Relaxed structures from a DFT study of interstitial Mo in LiNbO3 (R3c)

They can include metastable forms and reference structures, such as a clean host or a free molecule. Learned potentials proposed many of the starting structures, and made any amorphous part.

A periodic cell (Li16MoNb16O48, charge +5, atomic moments summing to 0.9 μB), relaxed in r2SCAN:
81
Lattice="-5.1376 -8.8986 0 -10.2753 0 0 -5.1376 -2.9662 -9.2559" pbc="T T T"
Li -5.193 -3.014 -9.229
Nb -15.511 -5.873 -8.826
Nb -18.066 -10.649 -8.675
Nb -12.725 -10.407 -8.606
Nb -10.279 -5.949 -8.584
O -14.567 -10.468 -7.659
O -9.272 -7.331 -7.665
O -6.767 -6.227 -7.662
O -9.586 -4.409 -7.662
O -9.379 -10.666 -7.642
O -17.12 -8.972 -7.578
O -12.193 -8.883 -7.624
O -14.528 -7.414 -7.634
O -11.984 -6.135 -7.645
O -14.808 -4.544 -7.629
O -11.832 -2.892 -7.65
O -6.734 -2.888 -7.641
Li -10.261 -9.011 -6.956
Li -7.669 -4.485 -7.005
Mo -15.456 -8.949 -6.855
Li -12.909 -4.445 -6.943
Nb -12.746 -7.343 -6.267
Li -15.458 -5.937 -6.267
Nb -7.877 -7.381 -6.23
Nb -10.26 -3.166 -6.216
Nb -5.161 -3.006 -6.193
O -13.972 -8.802 -5.47
O -16.048 -10.329 -5.429
O -8.716 -8.826 -5.365
O -16.288 -7.606 -5.432
O -10.981 -10.371 -5.336
O -11.189 -7.62 -5.302
O -13.66 -5.958 -5.335
O -8.447 -5.903 -5.305
O -6.105 -4.471 -5.35
O -11.29 -4.415 -5.324
O -13.755 -3.229 -5.343
O -8.602 -3.193 -5.336
Li -12.881 -10.409 -4.719
Li -12.871 -1.545 -4.692
Li -10.304 -5.973 -4.487
Li -5.14 -5.965 -4.181
Nb -10.306 -8.948 -3.909
Nb -12.869 -4.481 -3.884
Nb -7.696 -4.515 -3.886
Nb -15.434 -8.926 -3.793
O -11.862 -5.852 -3.054
O -11.985 -9.135 -3.033
O -6.861 -9.088 -3.038
O -14.73 -7.403 -2.955
O -9.618 -7.423 -3.026
O -6.698 -5.841 -2.978
O -9.366 -4.706 -3.032
O -12.194 -2.943 -3.042
O -7 -2.95 -3.026
O -9.312 -1.424 -3.041
O -4.17 -1.429 -3.031
O -4.252 -4.702 -2.943
Li -10.309 -3.06 -2.496
Li -12.806 -7.452 -2.405
Li -5.131 -3.041 -2.354
Li -7.724 -7.407 -2.328
Nb -7.672 -1.611 -1.675
Nb -2.692 -1.485 -1.655
Nb -10.288 -6.013 -1.607
Nb -5.097 -5.927 -1.504
O -11.005 -4.451 -0.761
O -11.204 -1.656 -0.764
O -13.587 -8.953 -0.705
O -8.422 -8.894 -0.676
O -11.318 -7.353 -0.725
O -6.134 -7.35 -0.693
O -8.631 -6.179 -0.703
O -5.853 -4.423 -0.654
O -8.695 -2.929 -0.737
O -3.599 -2.873 -0.701
O -6.056 -1.703 -0.69
O -13.745 -6.128 -0.58
Li -12.853 -4.453 -0.051
Li -7.747 -4.522 -0.044
Li -5.152 -0.015 -0.031

A periodic cell (Li16MoNb16O48, charge +4), relaxed in r2SCAN:
81
Lattice="-5.1376 -8.8986 0 -10.2753 0 0 -5.1376 -2.9662 -9.2559" pbc="T T T"
Li -17.97 -7.525 -9.224
Li -15.386 -3.085 -9.249
Li -12.808 -7.513 -8.852
Nb -18.059 -10.388 -8.619
Nb -10.281 -6.006 -8.556
Nb -15.365 -6.009 -8.535
Nb -12.841 -10.485 -8.372
O -9.403 -10.652 -7.668
O -14.585 -10.588 -7.699
O -17.323 -8.899 -7.698
O -9.303 -7.365 -7.683
O -6.776 -6.219 -7.704
O -14.717 -4.454 -7.665
O -9.634 -4.457 -7.696
O -11.887 -2.9 -7.684
O -12.154 -8.926 -7.587
O -14.378 -7.358 -7.616
O -11.961 -6.193 -7.614
O -6.753 -2.971 -7.567
Li -15.449 -8.912 -7.089
Li -7.749 -4.614 -7.131
Li -12.867 -4.492 -7.005
Li -10.247 -8.971 -6.937
Nb -7.696 -7.505 -6.263
Nb -10.453 -2.992 -6.325
Nb -12.767 -7.384 -6.185
Nb -5.099 -3.04 -6.233
O -8.396 -5.904 -5.454
O -8.69 -8.843 -5.364
O -16.31 -7.681 -5.364
O -11.257 -4.389 -5.352
O -8.638 -3.094 -5.447
O -16.147 -10.376 -5.309
O -10.887 -10.397 -5.308
O -13.76 -8.879 -5.327
O -11.14 -7.633 -5.283
O -13.536 -5.94 -5.271
O -6.087 -4.409 -5.328
O -13.704 -3.237 -5.335
Li -15.453 -6.02 -4.689
Li -10.24 -5.969 -4.679
Li -12.887 -1.554 -4.674
Li -7.592 -1.514 -4.612
Nb -7.828 -4.344 -4.248
Nb -15.223 -8.972 -4.082
Nb -10.228 -8.984 -3.92
Nb -12.848 -4.472 -3.923
O -14.787 -7.405 -3.079
O -11.793 -5.887 -3.064
O -6.815 -5.83 -3.072
O -7.087 -3.009 -3.052
O -11.9 -9.152 -3.032
O -6.854 -8.94 -2.959
O -9.366 -7.437 -3.023
O -9.297 -4.705 -3.047
O -4.178 -4.645 -2.966
O -12.126 -2.918 -3.04
O -9.308 -1.4 -3.007
O -4.079 -1.418 -3.027
Li -5.195 -2.995 -2.39
Li -12.889 -7.487 -2.33
Li -10.239 -3.018 -2.341
Mo -7.464 -7.443 -2.126
Nb -10.38 -5.998 -1.679
Nb -5.175 -5.974 -1.69
Li -7.745 -4.423 -1.699
Nb -2.559 -1.685 -1.581
Nb -7.687 -1.536 -1.599
O -8.311 -8.868 -0.764
O -13.731 -6.212 -0.759
O -8.47 -6.223 -0.85
O -6.005 -1.759 -0.751
O -13.532 -8.921 -0.732
O -11.239 -7.376 -0.744
O -10.893 -4.495 -0.716
O -5.966 -4.508 -0.735
O -8.62 -2.989 -0.727
O -3.55 -2.968 -0.686
O -11.152 -1.758 -0.727
O -6.133 -7.406 -0.612
Li -5.136 -0.07 -0.055

A periodic cell (Li16MoNb16O48, charge +3, atomic moments summing to 0.9 μB), relaxed in r2SCAN:
81
Lattice="-5.1376 -8.8986 0 -10.2753 0 0 -5.1376 -2.9662 -9.2559" pbc="T T T"
Li -12.932 -7.379 -9.247
Nb -15.44 -5.89 -8.755
Nb -12.962 -10.262 -8.609
Nb -10.42 -6.049 -8.644
Nb -17.999 -10.38 -8.54
O -9.576 -4.429 -7.766
O -14.59 -10.587 -7.691
O -9.463 -10.54 -7.659
O -12.26 -8.787 -7.651
O -12.043 -6.085 -7.668
O -6.893 -5.962 -7.652
O -17.328 -8.782 -7.648
O -14.565 -7.172 -7.618
O -9.339 -7.245 -7.644
O -14.871 -4.384 -7.645
O -11.947 -2.802 -7.597
O -6.914 -2.838 -7.525
Li -12.903 -4.443 -6.961
Li -15.414 -8.921 -6.924
Li -10.367 -8.839 -6.933
Mo -7.931 -4.329 -6.728
Nb -7.714 -7.482 -6.282
Nb -10.285 -3.017 -6.266
Nb -12.894 -7.37 -6.21
Li -15.455 -5.848 -6.241
Nb -5.098 -2.845 -6.25
O -16.094 -10.26 -5.355
O -13.687 -5.83 -5.356
O -8.425 -5.757 -5.404
O -11.293 -4.344 -5.357
O -6.196 -4.338 -5.408
O -10.999 -10.274 -5.335
O -13.891 -8.718 -5.344
O -8.739 -8.713 -5.325
O -11.23 -7.552 -5.329
O -16.338 -7.428 -5.342
O -13.781 -3.111 -5.321
O -8.575 -3.053 -5.187
Li -17.961 -10.364 -4.602
Li -12.872 -10.277 -4.62
Li -10.312 -5.909 -4.616
Li -5.165 -5.973 -4.183
Nb -15.479 -8.955 -3.944
Nb -10.323 -8.855 -3.905
Nb -12.888 -4.43 -3.911
Nb -7.711 -4.377 -3.753
O -6.883 -9.061 -3.076
O -12.224 -2.89 -3.051
O -12.008 -9.039 -3.015
O -14.807 -7.347 -2.976
O -9.639 -7.31 -3.025
O -11.887 -5.807 -3.038
O -6.755 -5.81 -2.975
O -9.407 -4.585 -2.972
O -4.267 -4.647 -3
O -9.309 -1.321 -3.008
O -4.208 -1.325 -3.039
O -6.974 -2.875 -2.928
Li -12.922 -7.389 -2.364
Li -7.76 -7.428 -2.376
Li -10.339 -2.911 -2.433
Li -5.1 -2.981 -2.333
Nb -5.147 -6.021 -1.555
Nb -10.377 -5.924 -1.626
Nb -7.71 -1.393 -1.598
Nb -2.662 -1.448 -1.621
O -3.64 -2.821 -0.761
O -11.226 -1.602 -0.77
O -13.572 -8.79 -0.68
O -8.433 -8.793 -0.734
O -11.32 -7.275 -0.681
O -13.774 -6.072 -0.668
O -8.684 -6.062 -0.683
O -11.065 -4.374 -0.735
O -5.893 -4.402 -0.718
O -8.745 -2.804 -0.738
O -6.162 -7.314 -0.616
O -6.094 -1.594 -0.649
Li -10.289 -8.877 -0.02
Li -2.658 -4.394 -0.038
Li -0.027 -0.007 -0.018

A periodic cell (Li16MoNb16O48, charge +2, atomic moments summing to 1.9 μB), relaxed in r2SCAN:
81
Lattice="-5.1376 -8.8986 0 -10.2753 0 0 -5.1376 -2.9662 -9.2559" pbc="T T T"
Mo -7.581 -7.324 -8.993
Nb -17.952 -10.433 -8.596
Nb -12.825 -10.353 -8.56
Li -10.278 -8.897 -8.579
Nb -15.446 -6.01 -8.617
Nb -10.29 -5.854 -8.602
O -14.496 -10.548 -7.688
O -9.367 -10.409 -7.686
O -17.204 -8.819 -7.681
O -12.031 -8.819 -7.698
O -9.307 -7.374 -7.684
O -14.412 -7.302 -7.691
O -11.918 -6.11 -7.688
O -9.554 -4.379 -7.675
O -14.762 -4.338 -7.673
O -11.836 -2.833 -7.664
O -6.695 -2.786 -7.671
O -6.865 -5.982 -7.539
Li -12.875 -4.47 -6.978
Li -15.352 -8.894 -6.938
Li -7.69 -4.343 -6.923
Li -10.236 -8.91 -6.516
Nb -12.806 -7.394 -6.259
Nb -5.073 -3.019 -6.298
Nb -10.255 -2.947 -6.251
Nb -7.695 -7.371 -6.139
O -16.058 -10.305 -5.365
O -13.818 -8.783 -5.398
O -13.48 -5.857 -5.4
O -11.224 -4.319 -5.381
O -13.683 -3.122 -5.393
O -8.568 -3.122 -5.362
O -10.888 -10.306 -5.317
O -8.665 -8.765 -5.28
O -16.273 -7.557 -5.322
O -11.166 -7.61 -5.33
O -8.43 -5.859 -5.285
O -6.122 -4.275 -5.344
Li -15.364 -5.876 -4.8
Li -17.939 -10.373 -4.672
Li -12.778 -10.359 -4.691
Li -10.3 -5.962 -4.642
Nb -15.331 -8.893 -3.972
Nb -12.771 -4.409 -3.959
Nb -7.716 -4.381 -3.955
Nb -10.281 -8.981 -3.886
O -6.755 -9.051 -3.06
O -14.629 -7.358 -3.061
O -11.814 -5.793 -3.084
O -6.697 -5.794 -3.074
O -4.212 -4.59 -3.122
O -12.122 -2.872 -3.07
O -11.943 -9.048 -3.01
O -9.562 -7.359 -3.044
O -9.35 -4.585 -3.021
O -7.007 -2.883 -3.014
O -4.136 -1.38 -2.959
O -9.25 -1.347 -3.033
Li -12.764 -7.39 -2.355
Li -7.677 -7.4 -2.364
Li -5.112 -2.978 -2.351
Li -10.261 -2.955 -2.341
Nb -5.135 -5.912 -1.84
Nb -10.185 -6.007 -1.702
Nb -2.47 -1.385 -1.673
Nb -7.708 -1.485 -1.615
O -8.318 -8.782 -0.752
O -10.979 -4.401 -0.841
O -11.112 -1.655 -0.762
O -13.508 -8.798 -0.718
O -11.26 -7.269 -0.749
O -6.02 -7.194 -0.705
O -8.556 -6.075 -0.737
O -13.716 -5.97 -0.702
O -5.708 -4.399 -0.745
O -8.652 -2.804 -0.692
O -3.432 -2.826 -0.701
O -5.994 -1.651 -0.723
Li -10.215 -8.86 -0.039
Li -7.67 -4.424 -0.029
Li -10.259 -0.02 -0.003

A periodic cell (Li16MoNb16O48, charge +1, atomic moments summing to 0.9 μB), relaxed in r2SCAN:
81
Lattice="-5.1376 -8.8986 0 -10.2753 0 0 -5.1376 -2.9662 -9.2559" pbc="T T T"
Li -10.347 -11.834 -9.23
Mo -12.943 -4.54 -8.819
Nb -15.238 -5.972 -8.665
Nb -18.042 -10.403 -8.583
Nb -10.219 -5.93 -8.597
Nb -12.839 -10.397 -8.511
O -14.539 -10.606 -7.67
O -9.389 -10.561 -7.655
O -17.296 -8.899 -7.659
O -12.156 -8.842 -7.658
O -9.288 -7.304 -7.665
O -9.579 -4.424 -7.66
O -11.925 -3.012 -7.673
O -14.395 -7.322 -7.639
O -6.767 -6.147 -7.647
O -12.001 -6.025 -7.644
O -14.631 -4.309 -7.618
O -6.703 -2.855 -7.637
Li -15.406 -8.934 -6.97
Li -7.661 -4.48 -6.965
Li -10.257 -8.896 -6.936
Nb -7.622 -7.356 -6.379
Li -12.831 -4.445 -6.411
Nb -12.836 -7.425 -6.206
Nb -10.277 -2.994 -6.226
Nb -5.126 -2.999 -6.191
O -16.107 -10.347 -5.384
O -10.933 -10.318 -5.365
O -8.678 -8.768 -5.373
O -16.284 -7.626 -5.351
O -11.147 -7.577 -5.378
O -8.376 -5.893 -5.359
O -6.116 -4.382 -5.373
O -8.607 -3.179 -5.364
O -13.826 -8.796 -5.345
O -13.504 -5.886 -5.284
O -11.268 -4.332 -5.282
O -13.739 -3.161 -5.256
Li -12.811 -10.406 -4.891
Li -12.823 -1.498 -4.655
Li -15.385 -5.94 -4.628
Li -10.26 -5.948 -4.636
Nb -15.456 -8.859 -3.963
Nb -10.11 -8.89 -4.009
Nb -7.722 -4.555 -3.96
Nb -12.832 -4.469 -3.815
O -11.902 -9.023 -3.123
O -6.941 -2.966 -3.138
O -9.345 -1.429 -3.104
O -6.815 -9.094 -3.034
O -14.725 -7.39 -3.021
O -9.562 -7.353 -3.04
O -11.856 -5.852 -2.975
O -6.7 -5.858 -3.027
O -9.367 -4.674 -3.046
O -4.25 -4.644 -2.987
O -12.128 -2.927 -2.98
O -4.118 -1.361 -3.008
Li -10.268 -3.045 -2.355
Li -12.833 -7.434 -2.313
Li -7.701 -7.429 -2.265
Li -5.106 -2.989 -2.326
Nb -7.675 -1.47 -2.046
Nb -10.271 -5.998 -1.587
Nb -5.148 -5.952 -1.593
Nb -2.519 -1.483 -1.588
O -13.583 -8.852 -0.758
O -8.577 -3.024 -0.831
O -8.356 -8.865 -0.7
O -11.262 -7.359 -0.703
O -6.135 -7.302 -0.699
O -8.594 -6.171 -0.706
O -13.728 -6.12 -0.708
O -10.929 -4.427 -0.737
O -5.822 -4.413 -0.709
O -3.534 -2.864 -0.708
O -11.116 -1.663 -0.708
O -6.03 -1.667 -0.727
Li -7.665 -4.599 -0.07
Li -10.215 -8.906 -0.036
Li -12.775 -4.464 -0.04

A periodic cell (Li16MoNb16O48, charge +4), relaxed in r2SCAN:
81
Lattice="-5.1376 -8.8986 0 -10.2753 0 0 -5.1376 -2.9662 -9.2559" pbc="T T T"
Li -5.196 -3.052 -9.246
Nb -15.463 -5.955 -8.774
Nb -18.077 -10.625 -8.692
Nb -12.688 -10.419 -8.648
Nb -10.265 -5.939 -8.554
O -14.522 -10.532 -7.749
O -9.278 -7.356 -7.654
O -12.01 -6.154 -7.659
O -6.774 -6.243 -7.654
O -11.821 -2.875 -7.688
O -6.703 -2.911 -7.675
O -9.377 -10.662 -7.647
O -17.113 -8.977 -7.552
O -12.192 -8.897 -7.639
O -14.551 -7.464 -7.634
O -14.788 -4.577 -7.622
O -9.601 -4.475 -7.6
Li -7.687 -4.482 -6.995
Li -10.278 -9.005 -6.948
Li -12.861 -4.427 -6.93
Mo -15.479 -9.108 -6.749
Nb -12.786 -7.354 -6.31
Nb -10.241 -2.968 -6.268
Nb -7.857 -7.393 -6.234
Li -15.472 -5.985 -6.246
Nb -5.175 -3.015 -6.208
O -13.995 -8.857 -5.462
O -8.728 -8.827 -5.362
O -16.301 -7.624 -5.389
O -6.113 -4.478 -5.366
O -11.332 -4.342 -5.361
O -8.601 -3.143 -5.352
O -10.984 -10.381 -5.337
O -11.234 -7.648 -5.321
O -13.673 -5.976 -5.343
O -8.438 -5.9 -5.317
O -13.781 -3.214 -5.345
O -16.172 -10.315 -5.242
Li -7.729 -1.499 -4.667
Li -10.331 -5.919 -4.58
Li -2.647 -1.544 -4.633
Li -5.113 -5.935 -4.18
Nb -12.789 -4.462 -3.955
Nb -10.302 -8.942 -3.915
Nb -7.711 -4.499 -3.912
Nb -15.468 -8.906 -3.745
O -9.611 -7.412 -3.052
O -11.84 -5.853 -3.083
O -11.984 -9.134 -3.034
O -14.714 -7.379 -2.961
O -6.697 -5.805 -2.994
O -9.371 -4.68 -3.049
O -4.22 -4.699 -2.96
O -12.204 -2.931 -3.028
O -7.003 -2.931 -3.043
O -9.324 -1.402 -3.007
O -4.166 -1.412 -3.02
O -6.871 -9.048 -2.941
Li -10.316 -3.046 -2.476
Li -12.801 -7.437 -2.436
Li -5.115 -3.042 -2.37
Li -7.727 -7.374 -2.315
Nb -7.66 -1.61 -1.668
Nb -10.283 -6.017 -1.627
Nb -2.667 -1.506 -1.62
Nb -5.067 -5.875 -1.538
O -11.003 -4.461 -0.779
O -13.585 -8.946 -0.706
O -8.426 -8.91 -0.664
O -11.314 -7.349 -0.746
O -6.106 -7.339 -0.726
O -8.61 -6.184 -0.749
O -5.865 -4.424 -0.667
O -8.682 -2.936 -0.739
O -3.611 -2.889 -0.688
O -11.209 -1.714 -0.728
O -6.054 -1.696 -0.678
O -13.723 -6.107 -0.583
Li -7.73 -4.544 -0.056
Li -10.289 -8.902 -0.022
Li -12.842 -4.448 -0.043

A periodic cell (Li16MoNb16O48, charge +4), relaxed in r2SCAN:
81
Lattice="-5.1376 -8.8986 0 -10.2753 0 0 -5.1376 -2.9662 -9.2559" pbc="T T T"
Li -7.703 -7.359 -9.212
Li -10.237 -2.905 -8.807
Nb -15.36 -5.915 -8.559
Nb -10.13 -5.853 -8.602
Nb -17.924 -10.385 -8.526
Nb -12.82 -10.35 -8.38
O -9.328 -10.57 -7.671
O -17.244 -8.82 -7.711
O -12.051 -8.817 -7.663
O -14.348 -7.255 -7.685
O -9.188 -7.228 -7.705
O -11.875 -6.096 -7.695
O -6.74 -6.071 -7.669
O -14.626 -4.366 -7.674
O -6.677 -2.86 -7.67
O -9.562 -4.341 -7.611
O -11.783 -2.807 -7.59
O -14.482 -10.513 -7.526
Li -10.137 -8.851 -7.214
Li -15.377 -8.825 -6.97
Li -12.723 -4.437 -7.005
Li -7.688 -4.455 -6.938
Nb -7.621 -7.386 -6.262
Nb -12.72 -7.28 -6.315
Nb -5.034 -3.096 -6.3
Nb -10.25 -2.953 -6.129
O -11.008 -10.389 -5.412
O -8.652 -8.78 -5.417
O -13.724 -8.743 -5.402
O -16.217 -7.596 -5.403
O -13.475 -5.851 -5.354
O -8.312 -5.879 -5.351
O -16.054 -10.333 -5.255
O -11.082 -7.525 -5.325
O -11.246 -4.346 -5.297
O -6.063 -4.347 -5.331
O -8.562 -3.177 -5.27
O -13.708 -3.128 -5.301
Li -17.917 -10.342 -4.672
Li -15.344 -5.957 -4.684
Li -10.181 -5.885 -4.691
Li -7.706 -1.539 -4.626
Nb -10.313 -9.077 -4.267
Nb -15.147 -8.84 -4.057
Nb -12.772 -4.44 -3.926
Nb -7.652 -4.434 -3.924
O -6.711 -8.97 -3.137
O -4.243 -4.644 -3.058
O -9.14 -1.334 -3.073
O -4.088 -1.246 -3.058
O -11.775 -9.051 -3.018
O -14.66 -7.344 -3.028
O -6.751 -5.973 -3.018
O -11.782 -5.826 -3.005
O -9.321 -4.691 -3.023
O -6.941 -2.954 -3.006
O -12.126 -2.929 -3.004
O -9.339 -7.44 -2.934
Li -10.173 -2.908 -2.376
Li -12.775 -7.461 -2.329
Li -5.045 -2.905 -2.333
Mo -7.702 -7.58 -2.131
Li -10.306 -8.95 -1.657
Nb -5.003 -5.819 -1.655
Nb -2.451 -1.427 -1.684
Nb -10.327 -5.833 -1.587
Nb -7.676 -1.482 -1.597
O -6.216 -7.328 -0.839
O -8.542 -6.148 -0.753
O -3.54 -2.784 -0.756
O -13.451 -8.82 -0.73
O -8.471 -8.788 -0.652
O -11.137 -7.348 -0.737
O -13.709 -6.113 -0.702
O -10.957 -4.353 -0.687
O -5.77 -4.387 -0.728
O -8.664 -2.844 -0.747
O -11.104 -1.587 -0.738
O -5.953 -1.55 -0.732
Li -15.34 -8.854 -0.046
Li -7.632 -4.423 -0.044

A periodic cell (Li16MoNb16O48, charge +4, atomic moments summing to 1.9 μB), relaxed in r2SCAN:
81
Lattice="-5.1376 -8.8986 0 -10.2753 0 0 -5.1376 -2.9662 -9.2559" pbc="T T T"
Li -17.941 -7.414 -9.166
Li -10.221 -2.93 -8.824
Nb -17.92 -10.385 -8.525
Nb -15.343 -5.919 -8.549
Nb -10.207 -5.883 -8.537
Nb -12.799 -10.368 -8.435
O -9.329 -10.572 -7.687
O -17.244 -8.825 -7.7
O -12.077 -8.83 -7.666
O -14.353 -7.28 -7.676
O -9.219 -7.242 -7.683
O -11.911 -6.087 -7.679
O -6.744 -6.093 -7.677
O -14.645 -4.374 -7.663
O -6.674 -2.863 -7.675
O -14.474 -10.539 -7.592
O -9.556 -4.362 -7.622
O -11.779 -2.817 -7.596
Li -10.156 -8.878 -7.163
Li -15.378 -8.851 -6.991
Li -12.754 -4.419 -6.998
Li -7.676 -4.458 -6.94
Nb -7.616 -7.375 -6.255
Nb -12.759 -7.326 -6.287
Nb -5.054 -3.048 -6.285
Nb -10.25 -2.943 -6.142
O -10.951 -10.348 -5.401
O -13.741 -8.761 -5.375
O -8.634 -8.775 -5.411
O -16.226 -7.598 -5.374
O -8.311 -5.865 -5.352
O -16.056 -10.326 -5.257
O -11.106 -7.526 -5.348
O -13.483 -5.858 -5.342
O -11.225 -4.344 -5.306
O -6.064 -4.324 -5.34
O -13.693 -3.137 -5.321
O -8.545 -3.138 -5.308
Li -17.931 -10.345 -4.673
Li -15.373 -5.929 -4.666
Li -10.171 -5.911 -4.66
Li -7.655 -1.511 -4.618
Nb -10.263 -8.999 -4.202
Nb -15.176 -8.845 -4.019
Nb -12.788 -4.441 -3.957
Nb -7.677 -4.388 -3.941
O -6.742 -8.952 -3.057
O -6.695 -5.864 -3.056
O -11.784 -9.067 -3.013
O -9.463 -7.417 -2.99
O -14.665 -7.333 -3.028
O -11.808 -5.817 -3.012
O -9.328 -4.654 -3.034
O -4.211 -4.612 -3.044
O -12.104 -2.898 -3.038
O -6.952 -2.912 -3.019
O -9.169 -1.325 -3.044
O -4.069 -1.267 -3.047
Li -10.162 -2.927 -2.354
Li -5.086 -2.906 -2.356
Li -12.785 -7.463 -2.321
Mo -7.652 -7.474 -2.212
Li -10.272 -8.922 -1.653
Nb -10.341 -5.869 -1.626
Nb -4.994 -5.811 -1.63
Nb -2.488 -1.598 -1.628
Nb -7.657 -1.476 -1.591
O -8.418 -8.837 -0.771
O -6.166 -7.279 -0.819
O -8.527 -6.16 -0.809
O -13.447 -8.82 -0.73
O -11.143 -7.357 -0.728
O -13.684 -6.1 -0.702
O -10.924 -4.377 -0.694
O -5.776 -4.368 -0.722
O -3.51 -2.86 -0.726
O -8.653 -2.837 -0.733
O -11.113 -1.625 -0.732
O -5.924 -1.565 -0.732
Li -15.344 -8.86 -0.06
Li -7.653 -4.439 -0.062

A periodic cell (Li16MoNb16O48, charge +3, atomic moments summing to 0.9 μB), relaxed in r2SCAN:
81
Lattice="-5.1376 -8.8986 0 -10.2753 0 0 -5.1376 -2.9662 -9.2559" pbc="T T T"
Li -5.206 -2.978 -9.24
Nb -15.479 -5.866 -8.83
Nb -18.076 -10.629 -8.678
Nb -12.87 -10.428 -8.525
Nb -10.29 -5.98 -8.532
O -17.244 -8.993 -7.785
O -9.438 -10.682 -7.695
O -14.634 -10.47 -7.66
O -6.755 -6.222 -7.688
O -9.607 -4.375 -7.674
O -11.878 -2.906 -7.657
O -12.226 -8.858 -7.646
O -14.577 -7.343 -7.55
O -9.324 -7.301 -7.62
O -12 -6.138 -7.632
O -14.8 -4.517 -7.639
O -6.801 -2.892 -7.615
Li -10.273 -8.989 -6.974
Li -7.704 -4.57 -6.952
Li -12.903 -4.463 -6.935
Mo -15.605 -8.818 -6.754
Nb -7.68 -7.554 -6.316
Li -15.429 -5.889 -6.255
Nb -10.255 -3.102 -6.253
Nb -12.771 -7.403 -6.233
Nb -5.156 -2.985 -6.212
O -16.1 -10.258 -5.416
O -10.981 -10.349 -5.362
O -8.679 -8.868 -5.367
O -13.914 -8.801 -5.403
O -8.333 -5.905 -5.37
O -6.061 -4.446 -5.35
O -11.165 -7.614 -5.317
O -13.625 -5.929 -5.335
O -11.285 -4.344 -5.326
O -13.759 -3.201 -5.342
O -8.621 -3.185 -5.345
O -16.198 -7.491 -5.242
Li -7.727 -1.537 -4.667
Li -10.225 -5.965 -4.599
Li -12.842 -1.555 -4.643
Li -5.102 -5.985 -4.157
Nb -7.721 -4.613 -3.965
Nb -10.264 -8.939 -3.938
Nb -12.876 -4.486 -3.886
Nb -15.405 -8.903 -3.763
O -11.952 -9.151 -3.068
O -11.866 -5.859 -3.07
O -9.382 -4.728 -3.069
O -7.029 -2.972 -3.075
O -6.834 -9.084 -3.005
O -9.588 -7.424 -3.04
O -6.689 -5.852 -2.96
O -12.189 -2.937 -3.036
O -9.311 -1.446 -3.049
O -4.162 -1.433 -3.027
O -14.696 -7.398 -2.888
O -4.244 -4.687 -2.946
Li -10.294 -3.08 -2.524
Li -12.787 -7.479 -2.359
Li -5.169 -3.054 -2.351
Li -7.72 -7.425 -2.273
Nb -7.641 -1.639 -1.709
Nb -10.298 -6.019 -1.622
Nb -2.692 -1.51 -1.638
Nb -5.152 -5.953 -1.476
O -13.554 -8.957 -0.763
O -11.317 -7.383 -0.791
O -10.993 -4.439 -0.781
O -11.196 -1.638 -0.755
O -8.427 -8.886 -0.692
O -8.645 -6.168 -0.709
O -5.854 -4.398 -0.655
O -8.68 -2.95 -0.728
O -3.57 -2.876 -0.671
O -6.039 -1.717 -0.729
O -6.176 -7.317 -0.64
O -13.767 -6.129 -0.615
Li -12.839 -4.505 -0.036
Li -7.719 -4.54 -0.026
Li -5.186 -0.042 -0.035

A periodic cell (Li16MoNb16O48, charge +3, atomic moments summing to 2.8 μB), relaxed in r2SCAN:
81
Lattice="-5.1376 -8.8986 0 -10.2753 0 0 -5.1376 -2.9662 -9.2559" pbc="T T T"
Li -5.157 -2.988 -9.244
Nb -15.469 -5.893 -8.81
Nb -18.015 -10.516 -8.581
Nb -12.799 -10.44 -8.572
Nb -10.294 -5.952 -8.558
O -9.403 -10.652 -7.665
O -14.545 -10.559 -7.658
O -17.271 -8.933 -7.674
O -12.209 -8.867 -7.665
O -14.507 -7.302 -7.655
O -9.297 -7.33 -7.651
O -6.759 -6.203 -7.669
O -9.589 -4.42 -7.657
O -11.847 -2.912 -7.667
O -11.964 -6.133 -7.628
O -14.797 -4.507 -7.642
O -6.748 -2.903 -7.64
Li -10.297 -8.981 -6.965
Li -12.895 -4.466 -6.951
Li -7.692 -4.521 -6.962
Mo -15.422 -8.923 -6.769
Nb -12.797 -7.408 -6.257
Nb -7.813 -7.433 -6.271
Li -15.446 -5.913 -6.273
Nb -10.274 -3.107 -6.225
Nb -5.154 -2.998 -6.22
O -16.128 -10.353 -5.377
O -10.976 -10.365 -5.353
O -13.858 -8.848 -5.362
O -8.701 -8.831 -5.357
O -16.261 -7.551 -5.374
O -8.396 -5.915 -5.353
O -6.094 -4.454 -5.357
O -13.757 -3.219 -5.352
O -11.182 -7.627 -5.333
O -13.662 -5.955 -5.349
O -11.294 -4.398 -5.334
O -8.615 -3.195 -5.337
Li -12.869 -1.552 -4.651
Li -10.281 -5.969 -4.565
Li -7.711 -1.545 -4.646
Li -5.141 -6.005 -4.186
Nb -10.297 -8.938 -3.931
Nb -12.875 -4.499 -3.9
Nb -7.696 -4.509 -3.903
Nb -15.426 -8.942 -3.805
O -11.878 -5.867 -3.059
O -9.377 -4.711 -3.06
O -7.024 -2.95 -3.051
O -11.975 -9.14 -3.048
O -6.859 -9.098 -3.037
O -14.74 -7.413 -2.95
O -9.611 -7.416 -3.041
O -6.709 -5.849 -2.986
O -4.263 -4.7 -2.973
O -12.203 -2.955 -3.046
O -9.324 -1.436 -3.004
O -4.174 -1.421 -3.034
Li -10.312 -3.074 -2.491
Li -12.83 -7.465 -2.332
Li -7.726 -7.429 -2.305
Li -5.164 -3.039 -2.348
Nb -10.289 -6.012 -1.619
Nb -7.684 -1.54 -1.637
Nb -2.675 -1.512 -1.642
Nb -5.137 -5.944 -1.507
O -10.998 -4.434 -0.791
O -11.199 -1.653 -0.771
O -13.54 -8.913 -0.721
O -8.426 -8.892 -0.701
O -11.301 -7.355 -0.738
O -6.148 -7.346 -0.682
O -8.633 -6.173 -0.715
O -5.858 -4.418 -0.667
O -8.674 -2.924 -0.737
O -3.581 -2.888 -0.701
O -6.039 -1.709 -0.706
O -13.758 -6.137 -0.642
Li -12.833 -4.499 -0.023
Li -7.738 -4.528 -0.023
Li -5.166 -0.033 -0.013
